Sc2PbZrO6 (Pmn21)

The starting structure is that of GdScO3 (Pnma), with Gd replaced by equal parts of Pb and Zr in one ordered arrangement.

Method
We optimised the atoms and lattice with plane-wave PBE in VASP, keeping the symmetry. We then ran the hybrid HSE06 (VASP) on the result. For comparison we relaxed it with the machine-learned potential MACE-MPA-0.

Computing times, on virtual CPUs of a shared server
Method | k-points | One run
PBE (VASP) | 3×3×4 | 4 min on 4 CPUs
r2SCAN+rVV10 (VASP) | 3×3×4 | 4.7 min on 12 CPUs
HSE06 (VASP) | 2×2×2 | 7.8 min on 16 CPUs
MACE-MPA-0 | n/a | 1.1 s on 1 CPU
One run is the wall time to compute the 20-atom cell from scratch, at fixed geometry with those k-points, plus any analysis of its bands, orbitals and charges, which differs between methods.

Spin-orbit coupling is left out of the properties listed below, though the crystal holds Pb.

Structure
The crystal is orthorhombic (Pmn21). Its primitive cell in extended XYZ format, in Å:
20
Lattice="7.9846 0 0 0 5.829 0 0 0 5.5153" pbc="T T T"
O 1.428 0.446 3.669
O 2.565 5.383 0.912
O 6.539 2.977 4.229
O 5.438 2.852 1.471
O 2.547 2.852 1.471
O 1.445 2.977 4.229
O 5.42 5.383 0.912
O 6.557 0.446 3.669
O 3.992 1.873 5.033
O 0 3.956 2.275
O 3.992 4.465 3.733
O 0 1.364 0.975
Sc 1.995 1.397 0.026
Sc 1.997 4.432 2.783
Sc 5.988 4.432 2.783
Sc 5.989 1.397 0.026
Zr 0 1.869 2.982
Zr 3.992 3.96 0.225
Pb 0 4.509 5.495
Pb 3.992 1.32 2.738

Stability
At 0 K, MACE-MPA-0 finds no imaginary vibration in a supercell of 80 atoms.

Properties
Property | Method and value
Band gap (eV) | PBE gives 3.06, HSE06 gives 4.34
Formation energy (eV/atom) | PBE gives −2.963, MACE-MPA-0 gives −3.081
Volume per atom (Å³) | PBE gives 12.83, MACE-MPA-0 gives 12.92
Bulk modulus (GPa) | MACE-MPA-0 gives 146
Harmonic-mean electron mass (m_e) | PBE gives 4.870
Harmonic-mean hole mass (m_e) | PBE gives 1.95

In PBE the gap is direct; the valence edge is mainly O p and Pb s; the conduction edge is mainly Sc d and Zr d.